Relaxed structures: CsIrS2

In CsIrS2, every Ir atom was replaced by Ti, Co or Rh. Each began in the structure of CsIrS2, and the atoms and the lattice relaxed within its symmetry.

CsIrS2 (R3m), relaxed in r2SCAN (our DFT code):
{"group": "R3m", "cell": {"a": 3.748, "c": 22.228}, "sites": [["Cs", "3a", 0, 0, 0.0003], ["Ir", "3a", 0, 0, 0.1707], ["S", "3a", 0, 0, 0.5526], ["S", "3a", 0, 0, 0.7873]]}

CsIrS2 (R3m), relaxed in PBEsol (our DFT code):
{"group": "R3m", "cell": {"a": 3.734, "c": 21.614}, "sites": [["Cs", "3a", 0, 0, 0.9996], ["Ir", "3a", 0, 0, 0.171], ["S", "3a", 0, 0, 0.5526], ["S", "3a", 0, 0, 0.7877]]}

CsIrS2 (R3m), relaxed in rVV10 (VASP):
{"group": "R3m", "cell": {"a": 3.809, "c": 22.199}, "sites": [["Cs", "3a", 0, 0, 0.0003], ["Ir", "3a", 0, 0, 0.1708], ["S", "3a", 0, 0, 0.5535], ["S", "3a", 0, 0, 0.7864]]}

CsIrS2 (R3m), relaxed in r2SCAN+rVV10 (our DFT code):
{"group": "R3m", "cell": {"a": 3.732, "c": 22.058}, "sites": [["Cs", "3a", 0, 0, 0.9997], ["Ir", "3a", 0, 0, 0.8292], ["S", "3a", 0, 0, 0.2132], ["S", "3a", 0, 0, 0.447]]}

CsIrS2 (R3m), relaxed in optB88-vdW (CP2K):
{"group": "R3m", "cell": {"a": 3.784, "c": 22.048}, "sites": [["Cs", "3a", 0, 0, 0.9997], ["Ir", "3a", 0, 0, 0.8293], ["S", "3a", 0, 0, 0.2134], ["S", "3a", 0, 0, 0.4468]]}

CsTiS2 (R3m), spin-polarized, relaxed in r2SCAN (our DFT code):
{"group": "R3m", "cell": {"a": 3.708, "c": 23.902}, "sites": [["Cs", "3a", 0, 0, 0.0012], ["S", "3a", 0, 0, 0.5597], ["S", "3a", 0, 0, 0.7799], ["Ti", "3a", 0, 0, 0.1701]]}

CsTiS2 (R3m), spin-polarized, relaxed in PBEsol (our DFT code):
{"group": "R3m", "cell": {"a": 3.594, "c": 23.704}, "sites": [["Cs", "3a", 0, 0, 0.0007], ["S", "3a", 0, 0, 0.561], ["S", "3a", 0, 0, 0.7788], ["Ti", "3a", 0, 0, 0.1703]]}

CsTiS2 (R3m), spin-polarized, relaxed in rVV10 (VASP):
{"group": "R3m", "cell": {"a": 3.728, "c": 23.917}, "sites": [["Cs", "3a", 0, 0, 0.0013], ["S", "3a", 0, 0, 0.5601], ["S", "3a", 0, 0, 0.7794], ["Ti", "3a", 0, 0, 0.1701]]}

CsTiS2 (R3m), spin-polarized, relaxed in r2SCAN+rVV10 (our DFT code):
{"group": "R3m", "cell": {"a": 3.683, "c": 23.796}, "sites": [["Cs", "3a", 0, 0, 0.0013], ["S", "3a", 0, 0, 0.56], ["S", "3a", 0, 0, 0.7795], ["Ti", "3a", 0, 0, 0.1701]]}

CsTiS2 (R3m), spin-polarized, relaxed in HSE06 (our DFT code):
{"group": "R3m", "cell": {"a": 3.782, "c": 23.591}, "sites": [["Cs", "3a", 0, 0, 0.0018], ["S", "3a", 0, 0, 0.559], ["S", "3a", 0, 0, 0.7804], ["Ti", "3a", 0, 0, 0.1698]]}

CsCoS2 (R3m), relaxed in PBEsol (our DFT code):
{"group": "R3m", "cell": {"a": 3.539, "c": 21.885}, "sites": [["Co", "3a", 0, 0, 0.1706], ["Cs", "3a", 0, 0, 0.0007], ["S", "3a", 0, 0, 0.5508], ["S", "3a", 0, 0, 0.7888]]}

CsCoS2 (R3m), relaxed in rVV10 (VASP):
{"group": "R3m", "cell": {"a": 3.626, "c": 22.518}, "sites": [["Co", "3a", 0, 0, 0.1703], ["Cs", "3a", 0, 0, 0.0012], ["S", "3a", 0, 0, 0.5519], ["S", "3a", 0, 0, 0.7875]]}

CsCoS2 (R3m), relaxed in r2SCAN+rVV10 (our DFT code):
{"group": "R3m", "cell": {"a": 3.55, "c": 22.481}, "sites": [["Co", "3a", 0, 0, 0.8299], ["Cs", "3a", 0, 0, 0.9986], ["S", "3a", 0, 0, 0.2127], ["S", "3a", 0, 0, 0.448]]}

CsCoS2 (R3m), relaxed in HSE06 (our DFT code):
{"group": "R3m", "cell": {"a": 3.557, "c": 22.637}, "sites": [["Co", "3a", 0, 0, 0.1699], ["Cs", "3a", 0, 0, 0.0017], ["S", "3a", 0, 0, 0.5521], ["S", "3a", 0, 0, 0.7872]]}

CsRhS2 (R3m), relaxed in PBEsol (our DFT code):
{"group": "R3m", "cell": {"a": 3.714, "c": 21.757}, "sites": [["Cs", "3a", 0, 0, 0.9999], ["Rh", "3a", 0, 0, 0.1709], ["S", "3a", 0, 0, 0.553], ["S", "3a", 0, 0, 0.7872]]}

CsRhS2 (R3m), relaxed in rVV10 (VASP):
{"group": "R3m", "cell": {"a": 3.787, "c": 22.371}, "sites": [["Cs", "3a", 0, 0, 0.9994], ["Rh", "3a", 0, 0, 0.8294], ["S", "3a", 0, 0, 0.2143], ["S", "3a", 0, 0, 0.446]]}

CsRhS2 (R3m), relaxed in r2SCAN+rVV10 (our DFT code):
{"group": "R3m", "cell": {"a": 3.713, "c": 22.276}, "sites": [["Cs", "3a", 0, 0, 0.0007], ["Rh", "3a", 0, 0, 0.1706], ["S", "3a", 0, 0, 0.5537], ["S", "3a", 0, 0, 0.786]]}

CsRhS2 (R3m), relaxed in HSE06 (our DFT code):
{"group": "R3m", "cell": {"a": 3.714, "c": 22.361}, "sites": [["Cs", "3a", 0, 0, 0.9993], ["Rh", "3a", 0, 0, 0.8297], ["S", "3a", 0, 0, 0.2132], ["S", "3a", 0, 0, 0.4469]]}

CsRhS2 (R3m), relaxed in optB88-vdW (CP2K):
{"group": "R3m", "cell": {"a": 3.777, "c": 22.22}, "sites": [["Cs", "3a", 0, 0, 0.0006], ["Rh", "3a", 0, 0, 0.1705], ["S", "3a", 0, 0, 0.5539], ["S", "3a", 0, 0, 0.7859]]}

CsCoS2 (R3m), held on the lattice of CsIrS2, relaxed in r2SCAN (our DFT code):
{"group": "R3m", "cell": {"a": 3.748, "c": 22.229}, "sites": [["Co", "3a", 0, 0, 0.8296], ["Cs", "3a", 0, 0, 0.9992], ["S", "3a", 0, 0, 0.2111], ["S", "3a", 0, 0, 0.4491]]}

CsCoS2 (R3m), held on the lattice of CsIrS2, relaxed in PBEsol (our DFT code):
{"group": "R3m", "cell": {"a": 3.734, "c": 21.614}, "sites": [["Co", "3a", 0, 0, 0.8291], ["Cs", "3a", 0, 0, 0.0002], ["S", "3a", 0, 0, 0.2089], ["S", "3a", 0, 0, 0.4509]]}

CsCoS2 (R3m), held on the lattice of CsIrS2, relaxed in rVV10 (VASP):
{"group": "R3m", "cell": {"a": 3.809, "c": 22.199}, "sites": [["Co", "3a", 0, 0, 0.1706], ["Cs", "3a", 0, 0, 0.0005], ["S", "3a", 0, 0, 0.5508], ["S", "3a", 0, 0, 0.789]]}

CsCoS2 (R3m), held on the lattice of CsIrS2, relaxed in r2SCAN+rVV10 (our DFT code):
{"group": "R3m", "cell": {"a": 3.732, "c": 22.059}, "sites": [["Co", "3a", 0, 0, 0.8296], ["Cs", "3a", 0, 0, 0.9993], ["S", "3a", 0, 0, 0.2114], ["S", "3a", 0, 0, 0.4489]]}

CsCoS2 (R3m), held on the lattice of CsIrS2, relaxed in HSE06 (our DFT code):
{"group": "R3m", "cell": {"a": 3.734, "c": 22.158}, "sites": [["Co", "3a", 0, 0, 0.1702], ["Cs", "3a", 0, 0, 0.001], ["S", "3a", 0, 0, 0.5513], ["S", "3a", 0, 0, 0.7885]]}
